Relaxed structures: Hf2Ti2VN5

In Hf2Ti2VN5, every V atom was replaced by Cr, Nb or Mo. Each began in the structure of Hf2Ti2VN5, and the atoms and the lattice relaxed within its symmetry.

Hf2Ti2CrN5 (I4mm), spin-polarized, relaxed in PBEsol (VASP):
{"group": "I4mm", "cell": {"a": 3.066, "c": 21.565}, "sites": [["Cr", "2a", 0, 0, 0.9961], ["Hf", "2a", 0, 0, 0.5968], ["Hf", "2a", 0, 0, 0.8006], ["N", "2a", 0, 0, 0.0971], ["N", "2a", 0, 0, 0.3022], ["N", "2a", 0, 0, 0.4979], ["N", "2a", 0, 0, 0.6992], ["N", "2a", 0, 0, 0.9031], ["Ti", "2a", 0, 0, 0.2003], ["Ti", "2a", 0, 0, 0.4066]]}
